Cubic YPdAu4 from first principles

YPdAu4 was built from YPdAu4 (R3m; itself a constructed crystal) by relaxing it anew from a structure of space group F-43m.

We optimised the atoms and lattice with plane-wave r2SCAN in our DFT code, keeping the symmetry. For comparison we relaxed it with PBEsol (our DFT code), the machine-learned potential SevenNet-0 and the hybrid HISS (our DFT code).

Computing times, on virtual CPUs of a shared AMD EPYC server
Method | k-points | One run
r2SCAN (our DFT code) | 9×9×9 | 50 s on 1 CPU
r2SCAN (VASP) | 9×9×9 | not given
PBEsol (our DFT code) | 9×9×9 | 33 s on 1 CPU
SCAN (GPAW) | 9×9×9 | not given
HSE06 (our DFT code) | 9×9×9 | 46 s on 12 CPUs
HISS (our DFT code) | 9×9×9 | 49 s on 12 CPUs
SevenNet-0 | n/a | under 1 s on 1 CPU
One run is the wall time to compute the 6-atom cell from scratch, at fixed geometry with those k-points, plus any analysis of its bands, orbitals and charges, which differs between methods.

HISS tends to make a metal's bands too wide and its moments too large, so a GGA is often nearer to measurement. HISS is a doubly range-separated hybrid on PBE, with exact exchange only at middle range. The density of states is a broadened average over interpolated bands, and can be 20% or more from the value at the Fermi level itself.

The crystal is cubic (F-43m). Its primitive cell in extended XYZ format, in Å:
6
Lattice="0 3.8538 3.8538 3.8538 0 3.8538 3.8538 3.8538 0" pbc="T T T"
Y 0 0 0
Pd 5.781 5.781 5.781
Au 4.813 2.894 4.813
Au 4.813 4.813 2.894
Au 2.894 2.894 2.894
Au 2.894 4.813 4.813

Property | Method and value
Formation energy (eV/atom) | r2SCAN gives −0.510, PBEsol gives −0.479, SevenNet-0 gives −0.464
Volume per atom (Å³) | r2SCAN gives 19.08, PBEsol gives 18.58, SevenNet-0 gives 19.76, HISS gives 19.12
Bulk modulus (GPa) | PBEsol gives 148
Density of states at E_F (states/eV per atom) | r2SCAN gives 0.53, PBEsol gives 0.53, HISS gives 0.46
Shear modulus (GPa) | PBEsol gives 48
Debye temperature from elasticity (K) | PBEsol gives 229
Highest phonon at Γ (cm⁻¹) | PBEsol gives 247, SevenNet-0 gives 220

It has no band gap in r2SCAN. It has none in HSE06 or HISS either.

At 0 K, PBEsol finds no imaginary vibration at the zone centre, though SevenNet-0 finds it unstable, with imaginary vibration at the zone centre (down to 35i cm⁻¹). In r2SCAN another structure, of space group R3m, lies 62 meV/atom lower.